Relaxed structures: LiLu2Pt

Films of LiLu2Pt with (110) faces were cut to different thicknesses. Each has the bulk's composition, and bare surfaces. The in-plane lattice was held at the bulk's, and all atoms relaxed.

The (110) surface of LiLu2Pt (Fm-3m), 4.8 Å film, relaxed in r2SCAN (VASP):
8
Lattice="4.8465 0 0 0 6.854 0 0 0 15.4017" pbc="T T F"
Li 2.423 3.427 6.265
Lu 0 1.586 6.47
Lu 0 5.268 6.47
Pt 2.423 0 6.936
Pt 0 3.427 8.465
Lu 2.423 1.841 8.932
Lu 2.423 5.013 8.932
Li 0 0 9.137

The (110) surface of LiLu2Pt (Fm-3m), 4.8 Å film, relaxed in PBEsol (VASP):
8
Lattice="4.804 0 0 0 6.7939 0 0 0 15.4017" pbc="T T F"
Li 2.402 3.397 6.295
Lu 0 1.573 6.48
Lu 0 5.221 6.48
Pt 2.402 0 6.93
Pt 0 3.397 8.472
Lu 2.402 1.824 8.922
Lu 2.402 4.97 8.922
Li 0 0 9.106

The (110) surface of LiLu2Pt (Fm-3m), 7.2 Å film, relaxed in r2SCAN (VASP):
12
Lattice="4.8465 0 0 0 6.854 0 0 0 17.8035" pbc="T T F"
Li 2.423 3.427 5.475
Lu 0 1.665 6.535
Lu 0 5.189 6.535
Pt 2.423 0 6.79
Li 0 0 8.902
Lu 2.423 1.785 8.902
Pt 0 3.427 8.902
Lu 2.423 5.069 8.902
Pt 2.423 0 11.013
Lu 0 1.665 11.268
Lu 0 5.189 11.268
Li 2.423 3.427 12.328

The (110) surface of LiLu2Pt (Fm-3m), 7.2 Å film, relaxed in PBEsol (VASP):
12
Lattice="4.804 0 0 0 6.7939 0 0 0 17.8035" pbc="T T F"
Li 2.402 3.397 5.557
Lu 0 1.647 6.561
Lu 0 5.147 6.561
Pt 2.402 0 6.8
Li 0 0 8.902
Lu 2.402 1.769 8.902
Pt 0 3.397 8.902
Lu 2.402 5.025 8.902
Pt 2.402 0 11.003
Lu 0 1.647 11.242
Lu 0 5.147 11.242
Li 2.402 3.397 12.246

The (110) surface of LiLu2Pt (Fm-3m), 9.6 Å film, relaxed in r2SCAN (VASP):
16
Lattice="4.8465 0 0 0 6.854 0 0 0 20.2052" pbc="T T F"
Li 2.423 3.427 5.06
Lu 0 1.693 6.497
Lu 0 5.161 6.497
Pt 2.423 0 6.777
Li 0 0 8.887
Lu 2.423 1.763 8.867
Pt 0 3.427 8.94
Lu 2.423 5.091 8.867
Pt 2.423 0 11.265
Lu 0 1.664 11.338
Li 2.423 3.427 11.318
Lu 0 5.19 11.338
Pt 0 3.427 13.428
Lu 2.423 1.734 13.708
Lu 2.423 5.12 13.708
Li 0 0 15.145

The (110) surface of LiLu2Pt (Fm-3m), 9.6 Å film, relaxed in PBEsol (VASP):
16
Lattice="4.804 0 0 0 6.7939 0 0 0 20.2052" pbc="T T F"
Li 2.402 3.397 5.242
Lu 0 1.674 6.542
Lu 0 5.12 6.542
Pt 2.402 0 6.79
Li 0 0 8.913
Lu 2.402 1.751 8.872
Lu 2.402 5.043 8.872
Pt 0 3.397 8.96
Pt 2.402 0 11.245
Lu 0 1.646 11.333
Li 2.402 3.397 11.292
Lu 0 5.148 11.333
Pt 0 3.397 13.415
Lu 2.402 1.723 13.663
Lu 2.402 5.071 13.663
Li 0 0 14.963
